Crystal record: Cd3Mg3S5Te (P3m1)

This crystal was built from Cd3Zn3S5Te (P3m1; itself made from ZnS by substitution) by replacing Zn by Mg.

How was it computed?
Structure relaxed by PBEsol in the program VASP. Relaxed separately: the machine-learned potential PET-OMat-S.

Computing times, on virtual CPUs of a shared server
Method | k-points | One run
PBEsol (VASP) | 9×9×2 | 3.9 min on 1 CPU
PET-OMat-S | n/a | under 1 s on 1 CPU
One run is the wall time to compute the 12-atom cell from scratch, at fixed geometry with those k-points, plus any analysis of its bands, orbitals and charges, which differs between methods.

Spin-orbit coupling is left out of the properties listed below, though the crystal holds Te. The formation energy's elemental references include the S8 molecule.

Where are the atoms?
The crystal is trigonal, P3m1 (No. 156), with a = 4.144 Å, c = 20.205 Å. Its sites are S 1b (1/3, 2/3, 0.9678), 1c (2/3, 1/3, 0.4442), 1c (2/3, 1/3, 0.8129), 1b (1/3, 2/3, 0.2781), 1a (0, 0, 0.1236); Mg 1b (1/3, 2/3, 0.8464), 1b (1/3, 2/3, 0.1570), 1a (0, 0, 0.0031); Cd 1c (2/3, 1/3, 0.3189), 1c (2/3, 1/3, 0.6887), 1a (0, 0, 0.4852); Te 1a (0, 0, 0.6240). Mg has 4 S at 2.44 to 2.50 Å.

What does the calculation predict?
Method | Band gap (eV) | Formation energy (eV/atom) | Volume per atom (Å³) | Bulk modulus (GPa)
PBEsol | 0.18 | −0.941 | 25.04 | n/a
PET-OMat-S | n/a | −0.964 | 26.09 | 49

The PBEsol gap is so narrow that the bands may be crossed or inverted.

What is known of its stability?
At 0 K, PET-OMat-S finds no imaginary vibration in a supercell of 48 atoms.